Relaxed structures: TiRuBi

In TiRuBi at 2 GPa, every Bi atom was replaced by P or As. Each began in the structure of TiRuBi, and the atoms and the lattice relaxed at 2 GPa within its symmetry.

TiRuP (P-62m), at 2 GPa, relaxed in PBEsol (GPAW):
{"group": "P-62m", "cell": {"a": 6.191, "c": 3.618}, "sites": [["P", "1b", 0, 0, 0.5], ["P", "2c", "1/3", "2/3", 0], ["Ru", "3f", 0, 0.25, 0], ["Ti", "3g", 0, 0.5841, 0.5]]}

TiRuAs (P-62m), at 2 GPa, relaxed in PBEsol (GPAW):
{"group": "P-62m", "cell": {"a": 6.365, "c": 3.732}, "sites": [["As", "1b", 0, 0, 0.5], ["As", "2c", "1/3", "2/3", 0], ["Ru", "3f", 0, 0.2484, 0], ["Ti", "3g", 0, 0.5824, 0.5]]}
